Relaxed structures: Al2GeI2

A second layer was laid on a sheet of Al2GeI2, in different stackings. The atoms and the in-plane lattice relaxed, and the threefold axis kept the layers from sliding.

A sheet of Al2GeI2, relaxed in PBE+D3(BJ) (GPAW):
5
Lattice="-1.9386 3.3577 0 -1.9386 -3.3577 0 0 0 19.3226" pbc="T T F"
I -1.939 1.119 6.415
Al -1.939 -1.119 8.295
Ge 0 0 9.661
Al -1.939 1.119 11.028
I -1.939 -1.119 12.907

A sheet of Al2GeI2, two layers, parallel, I over Ge, relaxed in PBE+D3(BJ) (GPAW):
10
Lattice="-1.9369 3.3548 0 -1.9369 -3.3548 0 0 0 29.1165" pbc="T T F"
I -1.937 1.118 6.32
Al -1.937 -1.118 8.201
Ge 0 0 9.57
Al -1.937 1.118 10.938
I -1.937 -1.118 12.816
I 0 0 16.3
Al -1.937 1.118 18.178
Ge -1.937 -1.118 19.546
Al 0 0 20.916
I -1.937 1.118 22.796

A sheet of Al2GeI2, two layers, parallel, I over I, relaxed in PBE+D3(BJ) (GPAW):
10
Lattice="-1.937 3.355 0 -1.937 -3.355 0 0 0 29.8165" pbc="T T F"
I -1.937 1.118 6.391
Al -1.937 -1.118 8.271
Ge 0 0 9.638
Al -1.937 1.118 11.005
I -1.937 -1.118 12.884
I -1.937 -1.118 16.932
Al 0 0 18.812
Ge -1.937 1.118 20.178
Al -1.937 -1.118 21.545
I 0 0 23.425

A sheet of Al2GeI2, two layers, turned 180°, I over Al, relaxed in PBE+D3(BJ) (GPAW):
10
Lattice="-1.9375 3.3558 0 -1.9375 -3.3558 0 0 0 29.1165" pbc="T T F"
I -1.937 1.119 6.325
Al -1.937 -1.119 8.205
Ge 0 0 9.572
Al -1.937 1.119 10.939
I -1.937 -1.119 12.817
I -1.937 1.119 16.302
Al 0 0 18.179
Ge -1.937 -1.119 19.544
Al -1.937 1.119 20.91
I 0 0 22.79

A sheet of Al2GeI2, two layers, turned 180°, I over I, relaxed in PBE+D3(BJ) (GPAW):
10
Lattice="-1.9365 3.354 0 -1.9365 -3.354 0 0 0 29.8165" pbc="T T F"
I -1.936 1.118 6.38
Al -1.936 -1.118 8.261
Ge 0 0 9.63
Al -1.936 1.118 10.999
I -1.936 -1.118 12.879
I -1.936 -1.118 16.938
Al -1.936 1.118 18.817
Ge 0 0 20.186
Al -1.936 -1.118 21.556
I -1.936 1.118 23.436
